Relaxed structures: Cu2ZnSnS4

In Cu2ZnSnS4, one Zn atom in 4 was replaced by Ag, Cd or Hg. All runs used one cell of 32 atoms, in which the atoms and the lattice relaxed.

Ag substituting for Zn in Cu2ZnSnS4 (I-42m), 1 in 4, relaxed in r2SCAN (VASP):
{"group": "I-4m2", "cell": {"a": 7.669, "c": 21.78}, "sites": [["Ag", "2a", 0, 0, 0], ["Cu", "16j", 0.2467, 0.247, 0.6256], ["S", "8i", 0, 0.2444, 0.5652], ["S", "8i", 0, 0.2525, 0.0716], ["S", "8i", 0, 0.2531, 0.3145], ["S", "8i", 0, 0.2606, 0.8175], ["Sn", "4e", 0, 0, 0.247], ["Sn", "4f", 0, 0.5, 0.0035], ["Zn", "2b", 0, 0, 0.5], ["Zn", "2c", 0, 0.5, 0.25], ["Zn", "2d", 0, 0.5, 0.75]]}

Ag substituting for Zn in Cu2ZnSnS4 (I-42m), 1 in 4, relaxed in PBEsol (Quantum ESPRESSO):
{"group": "I-4m2", "cell": {"a": 7.615, "c": 21.615}, "sites": [["Ag", "2a", 0, 0, 0], ["Cu", "16j", 0.247, 0.2473, 0.6257], ["S", "8i", 0, 0.2426, 0.5662], ["S", "8i", 0, 0.2492, 0.072], ["S", "8i", 0, 0.2552, 0.3157], ["S", "8i", 0, 0.2623, 0.8184], ["Sn", "4e", 0, 0, 0.2472], ["Sn", "4f", 0, 0.5, 0.0032], ["Zn", "2b", 0, 0, 0.5], ["Zn", "2c", 0, 0.5, 0.25], ["Zn", "2d", 0, 0.5, 0.75]]}

Cd substituting for Zn in Cu2ZnSnS4 (I-42m), 1 in 4, relaxed in r2SCAN (VASP):
{"group": "I-4m2", "cell": {"a": 7.705, "c": 21.726}, "sites": [["Cd", "2a", 0, 0, 0], ["Cu", "16j", 0.2443, 0.2477, 0.6265], ["S", "8i", 0, 0.2433, 0.5657], ["S", "8i", 0, 0.2537, 0.3145], ["S", "8i", 0, 0.2565, 0.0719], ["S", "8i", 0, 0.2595, 0.817], ["Sn", "4e", 0, 0, 0.2477], ["Sn", "4f", 0, 0.5, 0.0012], ["Zn", "2b", 0, 0, 0.5], ["Zn", "2c", 0, 0.5, 0.25], ["Zn", "2d", 0, 0.5, 0.75]]}

Cd substituting for Zn in Cu2ZnSnS4 (I-42m), 1 in 4, relaxed in PBEsol (Quantum ESPRESSO):
{"group": "I-4m2", "cell": {"a": 7.656, "c": 21.549}, "sites": [["Cd", "2a", 0, 0, 0], ["Cu", "16j", 0.2446, 0.2476, 0.6265], ["S", "8i", 0, 0.2412, 0.5668], ["S", "8i", 0, 0.2545, 0.0728], ["S", "8i", 0, 0.2554, 0.3154], ["S", "8i", 0, 0.2614, 0.8181], ["Sn", "4e", 0, 0, 0.2476], ["Sn", "4f", 0, 0.5, 0.001], ["Zn", "2b", 0, 0, 0.5], ["Zn", "2c", 0, 0.5, 0.25], ["Zn", "2d", 0, 0.5, 0.75]]}

Hg substituting for Zn in Cu2ZnSnS4 (I-42m), 1 in 4, relaxed in r2SCAN (VASP):
{"group": "I-4m2", "cell": {"a": 7.704, "c": 21.761}, "sites": [["Cu", "16j", 0.2439, 0.2471, 0.6266], ["Hg", "2a", 0, 0, 0], ["S", "8i", 0, 0.2434, 0.5656], ["S", "8i", 0, 0.2532, 0.3142], ["S", "8i", 0, 0.258, 0.0729], ["S", "8i", 0, 0.2599, 0.8171], ["Sn", "4e", 0, 0, 0.2472], ["Sn", "4f", 0, 0.5, 0.0014], ["Zn", "2b", 0, 0, 0.5], ["Zn", "2c", 0, 0.5, 0.25], ["Zn", "2d", 0, 0.5, 0.75]]}

Hg substituting for Zn in Cu2ZnSnS4 (I-42m), 1 in 4, relaxed in PBEsol (Quantum ESPRESSO):
{"group": "I-4m2", "cell": {"a": 7.657, "c": 21.588}, "sites": [["Cu", "16j", 0.2442, 0.2472, 0.6267], ["Hg", "2a", 0, 0, 0], ["S", "8i", 0, 0.2414, 0.5667], ["S", "8i", 0, 0.255, 0.3152], ["S", "8i", 0, 0.2559, 0.0737], ["S", "8i", 0, 0.2618, 0.8182], ["Sn", "4e", 0, 0, 0.2472], ["Sn", "4f", 0, 0.5, 0.0012], ["Zn", "2b", 0, 0, 0.5], ["Zn", "2c", 0, 0.5, 0.25], ["Zn", "2d", 0, 0.5, 0.75]]}
